Computed properties of AgZnPS2O2 (C2)

This crystal was modelled from AgZnPO4 (I-4) by replacing 50% of the O by S in an ordered pattern.

How was it computed?
PBEsol: plane-wave DFT (VASP), gave the structure
HSE06: hybrid DFT (VASP), relaxed for itself
SevenNet-l3i5: machine-learned potential, relaxed for itself

Computing times, on virtual CPUs of a shared Intel Xeon server
Method | k-points | One run
PBEsol (VASP) | 6×6×6 | not given
r2SCAN (GPAW) | 6×6×6 | 11 min on 8 CPUs
LMBJ (VASP) | 6×6×6 | not given
sX-LDA (VASP) | 4×4×4 | not given
HSE06 (VASP) | 3×3×3 | not given
RPA@r2SCAN (VASP) | n/a | not given
SevenNet-l3i5 | n/a | under 1 s on 1 CPU
One run is the wall time to compute the 7-atom cell from scratch, at fixed geometry with those k-points, plus any analysis of its bands, orbitals and charges, which differs between methods. Semilocal runs correct the energies, forces and stresses of HSE06 (VASP) for a coarse k-mesh, and a single run's time leaves them out. The RPA's time for a cell covers about twenty starts of its program, on the primitive cell and several k-meshes, which count as one run.

The formation energy's elemental references include orthorhombic P and the S8 molecule. The HSE06 k-mesh is coarse, which can put its gap about 0.05 eV off.

Where are the atoms?
data_AgZnPS2O2
_symmetry_space_group_name_H-M 'C2'
_symmetry_Int_Tables_number 5
_cell_length_a 7.311
_cell_length_b 8.485
_cell_length_c 5.075
_cell_angle_alpha 90
_cell_angle_beta 129.11
_cell_angle_gamma 90
loop_
_atom_site_label
_atom_site_fract_x
_atom_site_fract_y
_atom_site_fract_z
S1 0.2514 0.3586 0.4819
O1 0.3666 0.1358 0.1685
P1 0 0.7334 0.5
Zn1 0 0.5072 0
Ag1 0 0.0205 0

What does the calculation predict?
Band gap (eV): PBEsol gives 1.86, HSE06 gives 3.28
Formation energy (eV/atom): PBEsol gives −1.015, HSE06 gives −1.120, SevenNet-l3i5 gives −0.993
Volume per atom (Å³): PBEsol gives 17.45, HSE06 gives 18.33, SevenNet-l3i5 gives 18.54
Mean static permittivity: PBEsol gives 8.5
Bulk modulus (GPa): PBEsol gives 44, SevenNet-l3i5 gives 32

In PBEsol the gap is indirect; the valence edge is mainly S p and Ag d.

What is known of its stability?
At 0 K, PBEsol finds no imaginary vibration at the zone centre. Its PBEsol energy of mixing from AgZnPO4 and AgZnPS4 in the I-4 structure is +10 meV/atom. The RPA's numerical error is about 5 meV per atom in a crystal with a clear gap and 15 in one without, or at times three times that, so it doesn't resolve smaller differences. In RPA@r2SCAN (VASP), at the PBEsol geometry and so with some strain energy, this crystal's formation energy from the elements is −1.157 eV/atom, and its energy of mixing from AgZnPO4 and AgZnPS4 in the I-4 structure is 17.1 meV/atom.